Tetragonal KRbMg2Bi2 from first principles

This crystal was derived from KNaMg2Bi2 (P4mm) by replacing Na by Rb.

We optimised the atoms and lattice with plane-wave r2SCAN in VASP, keeping the symmetry. We then ran G0W0@r2SCAN (VASP) on the result.

Computing times, on virtual CPUs of a shared Intel Xeon server
Method | k-points | One run
r2SCAN (VASP) | 6×6×4 | 2.6 min on 1 CPU
LAK (VASP) | 6×6×4 | 3.4 min on 1 CPU
r2SCANh (VASP) | 3×3×2 | 1.7 min on 2 CPUs
HSE06 (VASP) | 3×3×2 | 2 min on 2 CPUs
G0W0@r2SCAN (VASP) | 3×3×2 | 12 min on 16 CPUs
evGW0@r2SCAN (VASP) | 3×3×2 | 10 min on 16 CPUs
One run is the wall time to compute the 6-atom cell from scratch, at fixed geometry with those k-points, plus any analysis of its bands, orbitals and charges, which differs between methods.

The G0W0@r2SCAN gap is rough, as its basis and k-mesh aren't fully converged. Spin-orbit coupling is left out of the properties listed below, though the crystal holds Bi. For the thermal conductivity, force constants were fitted to randomly displaced supercells, with k-meshes of their own, for the phonons' Boltzmann equation with three-phonon, four-phonon and isotope scattering. The crystal is perfect, ordered and at its 0 K volume, and conduction and scattering by electrons are left out. With r2SCAN or PBEsol, half of about 90 measured crystals came within a fifth and nine in ten within a factor of 2, not counting the softest and most anharmonic, for which no value is given. Where no program gave Born charges under r2SCAN, PBEsol's were used, which in eleven tests changed a value by up to 4%. A random alloy can conduct several times less than an ordered one, and tens of times less if its masses differ widely. A learned potential lacks long-range dipole forces, and is typically 10 to 25% from DFT.

The crystal is tetragonal (P4mm). Its primitive cell in extended XYZ format, in Å:
6
Lattice="4.932 0 0 0 4.932 0 0 0 8.5881" pbc="T T T"
Rb 2.466 2.466 2.513
Mg 2.466 0 5.564
Mg 0 2.466 5.564
K 0 0 8.494
Bi 0 0 3.873
Bi 2.466 2.466 7.273

Property | r2SCAN | G0W0@r2SCAN
Band gap (eV) | 0.88 | 1.22
Formation energy (eV/atom) | −0.621 | n/a
Volume per atom (Å³) | 34.82 | n/a
Mean lattice thermal conductivity at 300 K (W/(m K)) | 2.36 | n/a

In r2SCAN the gap is nearly direct; the valence edge is mainly Bi p. The self-consistent evGW0@r2SCAN in the program VASP gives a band gap of 1.23 eV. All-electron WC in the program FLEUR disagrees on the band gap, giving 0.37 eV. Local-orbital LDA in the program SIESTA disagrees on the band gap, giving 0.39 eV. M11-L in the program VASP has no result, as it failed a test of convergence.

At 0 K, r2SCAN finds no imaginary vibration at the zone centre.